Magnetic moments of BaCrOF4 (Fdd2)

The starting structure is that of BaVOF4 (Fdd2), with V replaced by Cr.

VASP relaxed the atoms and the lattice in PBE+U, with PBE PAW potentials (O, F, Cr_pv, Ba_sv_GW), a 520 eV cutoff, Gaussian smearing of 0.05 eV, U = 3.7 eV on Cr d and 4×4×4 k-points along the computed cell's own vectors. r2SCAN was run once at that geometry, with no U, from the same starting spins. Its potential for Cr has the 3p shell in the core. The spins are collinear and spin–orbit coupling is left out, so no moment has an orbital part. An atom's moment is the part within a sphere round it, so the atoms' moments needn't add up to the cell's. In a test, such moments on V to Ni lay typically 0.2 to 0.4 μB from measured ordered moments. In a test, a search of spin orders like the one below ended with antiparallel spins for three in four known antiferromagnets, and with parallel ones for seven in eight ferromagnets.

Computing times, on virtual CPUs of a shared Intel Xeon server
Method | k-points | Work | Runs | Total CPU time
PBE+U (VASP) | 4×4×4 | 1 cell of 28 atoms, relaxed | 5 | 8.7 h
r2SCAN (VASP) | 4×4×4 | 1 cell of 28 atoms, fixed geometry | 1 | 4 h
A total includes any relaxation, mostly from another method's geometry, and further runs for band edges, spin states, other properties or references, whose cells and meshes can differ.

The PBE+U formation energy is against the pure elements, each relaxed by the same method but with no U on Cr. It includes the fitted corrections of Wang et al. (2021) that the Materials Project uses: −0.687 eV for each O, −0.462 eV for each F and −1.999 eV for each Cr. In a test on known compounds, such values lay typically 0.05 eV per atom from measured enthalpies, and over 0.18 in one case of ten. It doesn't show whether the crystal is stable against other compounds.

The crystal is orthorhombic, Fdd2 (No. 43), with a = 7.987 Å, b = 27.701 Å, c = 7.513 Å. These and the sites are of the conventional cell, and the computed one has 28 atoms.

Element | Site | Position | Spin moment in PBE+U (μB) | Spin moment in r2SCAN (μB)
O | 16b | 0.1093, 0.0456, 0.4351 | −0.16 | −0.15
F | 16b | 0.0917, 0.2217, 0.4142 | 0.00 | 0.01
F | 16b | 0.2464, 0.1320, 0.3270 | 0.00 | 0.01
F | 16b | 0.1804, 0.1985, 0.0844 | −0.01 | 0.00
F | 16b | 0.1845, 0.1114, 0.6961 | −0.01 | 0.00
Cr | 16b | 0.0264, 0.1719, 1/4 | 2.15 | 2.08
Ba | 16b | 0.0213, 0.1971, 0.7477 | 0.00 | 0.00

Property | Method and value
Net spin moment of the 28-atom cell | PBE+U gives 8.00 μB, r2SCAN gives 8.00 μB
Formation energy | PBE+U gives −3.194 eV/atom
Volume | PBE+U gives 14.84 Å³ per atom

In PBE+U the state given has parallel spins, and a gap at the computed k-points. Its spins started with sizes of 4 μB on Cr. The crystal was first relaxed from a start with parallel spins, and two other patterns of signs were then tried at that geometry. The first state is the one given. The nearest other had antiparallel spins that cancel, and lay within 1 meV per atom of Cr of it, above or below. So small a difference leaves the true order open. The relaxation kept the symmetry of the atoms and their starting spins. Any distortions of under 0.02 Å were then averaged out.